Relaxed structures: Ta2VC2

The outermost plane of Ta on both faces of a (11-20) film of Ta2VC2 was replaced by Ti, Nb or Hf. The film has 30 atoms in its cell. They relaxed, at the in-plane lattice that an earlier step gave it.

A (11-20) film of Ta2VC2, about 9 Å thick (on the ordered crystal's own axes), relaxed in PBEsol:
30
Lattice="7.387 0 0 -1.2724 5.1555 0 0 0 20.6645" pbc="T T F"
C 5.991 0.68 6.509
C 0.123 4.476 6.509
Ta 2.05 1.245 6.568
Ta 4.065 3.911 6.568
V -0.636 2.578 6.772
Ta 4.567 1.209 7.982
C 0.732 1.969 8.033
C 5.382 3.187 8.033
Ta 1.548 3.946 7.982
V 0 0 8.09
C 6.007 0.615 9.548
V -0.636 2.578 9.537
C 0.108 4.541 9.548
Ta 2.093 1.374 9.585
Ta 4.021 3.781 9.585
V 0 0 11.127
Ta 4.657 1.203 11.079
C 0.744 1.963 11.117
C 5.371 3.192 11.117
Ta 1.457 3.952 11.079
C 6.019 0.609 12.632
V -0.636 2.578 12.575
C 0.096 4.546 12.632
Ta 2.184 1.369 12.683
Ta 3.931 3.787 12.683
V 0 0 13.893
Ta 4.701 1.333 14.097
Ta 1.413 3.823 14.097
C 0.759 1.898 14.155
C 5.355 3.257 14.155

A (11-20) film of Ta2VC2, about 9 Å thick (on the ordered crystal's own axes), relaxed in r2SCAN:
30
Lattice="7.387 0 0 -1.2724 5.1555 0 0 0 20.6645" pbc="T T F"
C 5.978 0.683 6.476
Ta 2.051 1.246 6.529
Ta 4.064 3.909 6.529
C 0.136 4.472 6.476
V -0.636 2.578 6.742
Ta 4.552 1.209 7.955
C 0.737 1.971 8.002
C 5.377 3.184 8.002
Ta 1.563 3.947 7.955
V 0 0 8.067
C 6.001 0.616 9.54
V -0.636 2.578 9.52
C 0.113 4.54 9.54
Ta 2.094 1.374 9.581
Ta 4.02 3.781 9.581
V 0 0 11.144
Ta 4.657 1.203 11.083
C 0.75 1.962 11.124
C 5.365 3.193 11.124
Ta 1.458 3.952 11.083
V -0.636 2.578 12.598
C 6.014 0.606 12.663
Ta 2.199 1.369 12.709
Ta 3.916 3.786 12.709
C 0.101 4.549 12.663
V 0 0 13.923
Ta 4.7 1.331 14.136
Ta 1.415 3.824 14.136
C 0.773 1.894 14.189
C 5.342 3.261 14.189

A (11-20) film of Ta2VC2, about 9 Å thick (on the ordered crystal's own axes), with Ti for the outermost Ta, relaxed in PBEsol:
30
Lattice="7.387 0 0 -1.2724 5.1555 0 0 0 20.6465" pbc="T T F"
C 6.015 0.718 6.522
Ti 1.956 1.173 6.54
Ti 4.158 3.983 6.54
C 0.1 4.438 6.522
V -0.636 2.578 6.793
Ta 4.587 1.194 7.985
C 0.734 1.974 8.025
C 5.38 3.182 8.025
Ta 1.528 3.961 7.985
V 0 0 8.094
C 5.994 0.616 9.538
C 0.121 4.539 9.538
Ta 2.085 1.393 9.558
V -0.636 2.578 9.552
Ta 4.029 3.762 9.558
V 0 0 11.095
Ta 4.665 1.185 11.088
C 0.757 1.962 11.109
C 5.357 3.194 11.109
Ta 1.449 3.971 11.088
C 6.017 0.604 12.621
V -0.636 2.578 12.552
C 0.098 4.552 12.621
Ta 2.164 1.384 12.661
Ta 3.95 3.772 12.661
V 0 0 13.853
Ti 4.794 1.405 14.107
C 0.736 1.86 14.124
C 5.378 3.295 14.124
Ti 1.32 3.751 14.107

A (11-20) film of Ta2VC2, about 9 Å thick (on the ordered crystal's own axes), with Ti for the outermost Ta, relaxed in r2SCAN:
30
Lattice="7.387 0 0 -1.2724 5.1555 0 0 0 20.6465" pbc="T T F"
C 6.002 0.729 6.481
Ti 1.957 1.169 6.5
Ti 4.158 3.987 6.5
C 0.113 4.427 6.481
V -0.636 2.578 6.767
Ta 4.573 1.194 7.957
C 0.738 1.974 8.001
C 5.377 3.181 8.001
Ta 1.542 3.961 7.957
V 0 0 8.08
C 5.985 0.618 9.528
V -0.636 2.578 9.533
C 0.129 4.538 9.528
Ta 2.085 1.394 9.555
Ta 4.029 3.762 9.555
V 0 0 11.113
Ta 4.665 1.184 11.092
C 0.766 1.96 11.118
C 5.349 3.195 11.118
Ta 1.449 3.972 11.092
C 6.013 0.603 12.646
V -0.636 2.578 12.567
C 0.102 4.552 12.646
Ta 2.178 1.383 12.69
Ta 3.937 3.772 12.69
V 0 0 13.879
Ti 4.794 1.409 14.147
Ti 1.321 3.746 14.147
C 0.749 1.849 14.166
C 5.366 3.306 14.166

A (11-20) film of Ta2VC2, about 9 Å thick (on the ordered crystal's own axes), with Nb for the outermost Ta, spin-polarized, relaxed in PBEsol:
30
Lattice="7.387 0 0 -1.2724 5.1555 0 0 0 20.6465" pbc="T T F"
C 5.993 0.698 6.505
Nb 2.033 1.216 6.536
Nb 4.082 3.94 6.536
C 0.122 4.457 6.505
V -0.636 2.578 6.777
Ta 4.571 1.214 7.987
C 0.733 1.966 8.024
C 5.382 3.189 8.024
Ta 1.544 3.941 7.987
V 0 0 8.079
C 6.006 0.615 9.541
V -0.636 2.578 9.54
C 0.109 4.541 9.541
Ta 2.097 1.374 9.569
Ta 4.018 3.781 9.569
V 0 0 11.106
Ta 4.654 1.203 11.077
C 0.745 1.963 11.106
C 5.37 3.193 11.106
Ta 1.46 3.952 11.077
C 6.018 0.611 12.622
V -0.636 2.578 12.568
C 0.097 4.544 12.622
Ta 2.18 1.364 12.66
Ta 3.935 3.792 12.66
V 0 0 13.869
Nb 4.718 1.362 14.111
C 0.758 1.88 14.141
C 5.357 3.276 14.141
Nb 1.397 3.794 14.111

A (11-20) film of Ta2VC2, about 9 Å thick (on the ordered crystal's own axes), with Nb for the outermost Ta, spin-polarized, relaxed in r2SCAN (doubtful):
30
Lattice="7.387 0 0 -1.2724 5.1555 0 0 0 20.6465" pbc="T T F"
C 5.98 0.684 6.489
Nb 2.073 1.247 6.486
Nb 4.041 3.909 6.486
C 0.135 4.472 6.489
V -0.636 2.578 6.743
V 0 0 8.031
Ta 4.564 1.211 7.965
C 0.741 1.969 7.986
C 5.374 3.186 7.986
Ta 1.551 3.945 7.965
C 6.002 0.613 9.535
V -0.636 2.578 9.528
C 0.113 4.542 9.535
Ta 2.096 1.375 9.563
Ta 4.019 3.781 9.563
V 0 0 11.118
Ta 4.655 1.203 11.084
C 0.749 1.964 11.112
C 5.366 3.191 11.112
Ta 1.46 3.953 11.084
V -0.636 2.578 12.616
C 6.01 0.608 12.66
Ta 2.187 1.367 12.682
Ta 3.928 3.788 12.682
C 0.105 4.547 12.66
V 0 0 13.904
Nb 4.677 1.331 14.16
C 0.771 1.894 14.158
C 5.344 3.261 14.158
Nb 1.437 3.825 14.16

A (11-20) film of Ta2VC2, about 9 Å thick (on the ordered crystal's own axes), with Hf for the outermost Ta, relaxed in PBEsol:
30
Lattice="7.387 0 0 -1.2724 5.1555 0 0 0 20.6465" pbc="T T F"
Hf 1.963 1.265 6.397
Hf 4.151 3.89 6.397
C 6.033 0.752 6.491
C 0.082 4.403 6.491
V -0.636 2.578 6.79
Ta 4.593 1.18 7.975
C 0.727 1.983 8.045
C 5.388 3.172 8.045
Ta 1.522 3.975 7.975
V 0 0 8.118
C 5.991 0.608 9.534
V -0.636 2.578 9.548
C 0.123 4.548 9.534
Ta 2.086 1.404 9.562
Ta 4.029 3.752 9.562
V 0 0 11.098
Ta 4.665 1.174 11.085
C 0.76 1.97 11.113
C 5.355 3.185 11.113
Ta 1.45 3.981 11.085
V -0.636 2.578 12.529
C 6.024 0.594 12.602
C 0.091 4.561 12.602
Ta 2.158 1.398 12.671
Ta 3.957 3.758 12.671
V 0 0 13.857
Hf 4.788 1.312 14.25
C 0.718 1.825 14.156
C 5.397 3.33 14.156
Hf 1.327 3.843 14.25

A (11-20) film of Ta2VC2, about 9 Å thick (on the ordered crystal's own axes), with Hf for the outermost Ta, relaxed in r2SCAN:
30
Lattice="7.387 0 0 -1.2724 5.1555 0 0 0 20.6465" pbc="T T F"
C 6.021 0.769 6.442
Hf 1.957 1.254 6.356
Hf 4.157 3.901 6.356
C 0.094 4.387 6.442
V -0.636 2.578 6.769
Ta 4.58 1.179 7.948
Ta 1.535 3.976 7.948
C 0.732 1.983 8.02
C 5.383 3.173 8.02
V 0 0 8.108
C 5.983 0.609 9.524
V -0.636 2.578 9.531
C 0.132 4.546 9.524
Ta 2.088 1.404 9.557
Ta 4.027 3.751 9.557
V 0 0 11.115
Ta 4.663 1.173 11.09
C 0.768 1.968 11.122
C 5.347 3.187 11.122
Ta 1.451 3.982 11.09
V -0.636 2.578 12.538
C 6.019 0.595 12.627
C 0.096 4.56 12.627
Ta 2.171 1.399 12.698
Ta 3.944 3.757 12.698
V 0 0 13.878
C 0.73 1.809 14.205
C 5.385 3.347 14.205
Hf 4.794 1.323 14.291
Hf 1.321 3.832 14.291
